Computed properties of ZrNb2C2Si (P3m1)

ZrNb2C2Si was built from ZrTa2C2Si (P3m1; itself made from TaC by substitution) by replacing Ta by Nb.

How was it computed?
We optimised the atoms and lattice with plane-wave PBEsol in VASP, keeping the symmetry. For comparison we relaxed it with the machine-learned potential SevenNet-0.

Computing times, on virtual CPUs of a shared server
Method | k-points | One run
PBEsol (VASP) | 12×12×4 | 2.8 min on 1 CPU
SevenNet-0 | n/a | under 1 s on 1 CPU
One run is the wall time to compute the 6-atom cell from scratch, at fixed geometry with those k-points, plus any analysis of its bands, orbitals and charges, which differs between methods.

A machine-learned potential finds that this structure, once disturbed, distorts and gains at least 26 meV per atom. The density of states is a broadened average over interpolated bands, and can be 20% or more from the value at the Fermi level itself. The formation energy's elemental references include diamond-cubic C.

What does the calculation predict?
Method | Formation energy (eV/atom) | Volume per atom (Å³) | Bulk modulus (GPa) | Density of states at E_F (states/eV per atom)
PBEsol | −0.647 | 13.55 | n/a | 0.47
SevenNet-0 | −0.660 | 14.04 | 187 | n/a

It has no band gap in PBEsol, and the states at the Fermi level are mainly Nb d and Zr d.

What is known of its stability?
At 0 K, SevenNet-0 finds it unstable, with imaginary vibration in a supercell of 24 atoms (down to 138i cm⁻¹).

Where are the atoms?
The crystal is trigonal (P3m1). Its primitive cell in fractional coordinates:
a, b, c = 3.216, 3.216, 9.08 Å; α, β, γ = 90°, 90°, 120°
C 0.3333 0.6667 0.8521
C 0.6667 0.3333 0.1364
Si 0 0 0.5119
Zr 0.3333 0.6667 0.2732
Nb 0 0 0.9949
Nb 0.6667 0.3333 0.7315